Computed properties of Nb4Pt3Rh (Pmmm)

Nb4Pt3Rh was built from Nb4Ir3Rh (Pmmm) by replacing Ir by Pt.

Method
The geometry is from r2SCAN (our DFT code, 500 eV cutoff) under symmetry constraints. Values from the hybrid HSE06 (our DFT code), PBEsol (our DFT code) and the machine-learned potential PET-OMat-S follow a separate relaxation.

Computing times, on virtual CPUs of a shared AMD EPYC server
Method | k-points | One run
r2SCAN (our DFT code) | 9×9×5 | 70 s on 1 CPU
r2SCAN (VASP) | 9×9×5 | not given
PBEsol (our DFT code) | 9×9×5 | 44 s on 1 CPU
r2SCAN+rVV10 (our DFT code) | 9×9×5 | 42 s on 1 CPU
SCAN+rVV10 (VASP) | 9×9×5 | not given
HSE06 (our DFT code) | 7×7×4 | 54 s on 4 CPUs
PET-OMat-S | n/a | under 1 s on 1 CPU
One run is the wall time to compute the 8-atom cell from scratch, at fixed geometry with those k-points, plus any analysis of its bands, orbitals and charges, which differs between methods.

HSE06 tends to make a metal's bands too wide and its moments too large, so a GGA is often nearer to measurement. The density of states is a broadened average over interpolated bands, and can be 20% or more from the value at the Fermi level itself.

Structure
Orthorhombic, Pmmm (No. 47), with a = 3.977 Å, b = 4.057 Å, c = 7.937 Å
Nb 1a (0, 0, 0), 1c (0, 0, 1/2), 2s (1/2, 0, 0.247)
Rh 1f (1/2, 1/2, 0)
Pt 1h (1/2, 1/2, 1/2), 2r (0, 1/2, 0.250)

Stability
At 0 K, PBEsol finds no imaginary vibration at the zone centre.

Properties
Property | r2SCAN | HSE06 | PBEsol | PET-OMat-S
Formation energy (eV/atom) | −0.666 | −0.742 | −0.634 | −0.592
Volume per atom (Å³) | 16.01 | 15.80 | 15.70 | 16.37
Bulk modulus (GPa) | n/a | n/a | 254 | 218
Density of states at E_F (states/eV per atom) | 0.61 | 0.50 | 0.62 | n/a
Shear modulus (GPa) | n/a | n/a | 126 | 105
Debye temperature from elasticity (K) | n/a | n/a | 398 | 366
Highest phonon at Γ (cm⁻¹) | n/a | 255 | 251 | 237

It has no band gap in r2SCAN. It has none in HSE06 either.